Relaxed structures: Sr2GeO4

In Sr2GeO4, one O atom in 24 (site 1 of 3) was replaced by F or S. All runs used one cell of 42 atoms, in which the atoms and the lattice relaxed.

Sr2GeO4 (Ama2), relaxed in PBEsol:
{"group": "Ama2", "cell": {"a": 7.872, "b": 9.294, "c": 5.85}, "sites": [["Ge", "4b", 0.25, 0.3048, 0.0045], ["O", "4b", 0.25, 0.1293, 0.8884], ["O", "4b", 0.25, 0.433, 0.7782], ["O", "8c", 0.0701, 0.3133, 0.1864], ["Sr", "4a", 0, 0, 0.997], ["Sr", "4b", 0.25, 0.1707, 0.4941]]}

S substituting for O (site 1 of 3) in Sr2GeO4 (Ama2), 1 in 24, relaxed in PBEsol (doubtful: the cells may differ in a second way, such as a distortion that only some of them made, so their differences needn't come from the stated change):
42
Lattice="0.1196 -10.1383 0.069 -7.8943 5.2004 -2.9726 7.7386 -0.0587 -5.6197" pbc="T T T"
O 0.378 -0.464 -8.105
O -0.395 2.34 -7.889
O 1.842 -6.096 -7.032
O 5.403 -1.774 -6.313
Sr 3.836 0.045 -5.984
Sr -0.423 0.644 -6.002
O -1.813 -1.59 -5.897
O 1.913 1.369 -5.907
Sr -2.906 3.753 -5.868
Ge -1.595 -3.351 -5.63
Ge 5.937 -3.309 -5.593
Sr 7.61 -0.462 -5.557
Ge 1.98 -7.007 -5.521
Sr -3.985 -0.135 -5.531
Sr 5.912 -6.87 -5.443
Sr 2.371 -3.763 -5.263
O 0.001 -3.757 -5.029
O 3.391 -6.233 -4.765
O 0.586 -7.086 -4.452
O -4.958 3.727 -4.439
O -2.71 -3.767 -4.318
O 2.709 -1.391 -4.269
O 5.859 -9.455 -4.155
O 4.993 -3.699 -4.127
O -2.047 0.703 -4.046
O -1.961 -6.604 -3.58
Sr -2.041 -1.596 -3.109
Ge -5.985 -1.279 -3.137
Sr -0.055 -5.225 -2.971
Ge 1.846 -1.889 -2.792
O -4.468 -0.398 -2.812
Sr -5.784 1.847 -2.825
Ge -2.098 1.979 -2.825
Sr 1.406 -8.682 -2.728
O 1.889 -3.666 -2.724
Sr -3.742 -5.297 -2.593
S -5.849 -3.332 -2.474
O 0.337 -1.027 -2.506
O 1.849 -6.497 -1.929
O -3.486 2.205 -1.733
O -0.675 -8.382 -1.56
O -1.883 -4.569 -1.134

S substituting for O (site 1 of 3) in Sr2GeO4 (Ama2), 1 in 24, relaxed in HSE06 (doubtful: the cells may differ in a second way, such as a distortion that only some of them made, so their differences needn't come from the stated change):
42
Lattice="0.131 -10.2018 0.0714 -7.9678 5.2415 -2.9913 7.8053 -0.0659 -5.6527" pbc="T T T"
O 0.411 -0.504 -8.135
O -0.417 2.331 -7.969
O 1.881 -6.172 -7.062
O 5.462 -1.801 -6.351
Sr -0.426 0.643 -6.063
Sr 3.849 0.021 -6.018
O -1.83 -1.615 -5.943
O 1.933 1.395 -5.909
Sr -2.938 3.78 -5.889
Ge -1.61 -3.363 -5.663
Ge 5.98 -3.328 -5.628
Sr 7.685 -0.485 -5.567
Sr -4.024 -0.134 -5.579
Ge 2.015 -7.052 -5.549
Sr 5.963 -6.927 -5.487
Sr 2.359 -3.773 -5.288
O -0.019 -3.77 -5.082
O 3.413 -6.288 -4.791
O 0.625 -7.084 -4.495
O -4.997 3.734 -4.468
O -2.701 -3.766 -4.343
O 2.726 -1.405 -4.265
O 5.045 -3.704 -4.168
O 5.924 -9.519 -4.149
O -2.063 0.73 -4.065
O -1.977 -6.654 -3.582
Ge -6.031 -1.287 -3.155
Sr -2.034 -1.581 -3.125
Sr -0.056 -5.25 -2.999
Sr 1.392 -8.71 -2.754
Ge 1.879 -1.895 -2.793
O -4.527 -0.418 -2.822
Sr -5.83 1.859 -2.83
Ge -2.124 1.996 -2.848
O 1.887 -3.661 -2.749
Sr -3.765 -5.312 -2.619
S -5.889 -3.341 -2.5
O 0.38 -1.035 -2.513
O 1.868 -6.533 -1.916
O -3.502 2.179 -1.762
O -0.69 -8.412 -1.6
O -1.908 -4.583 -1.117
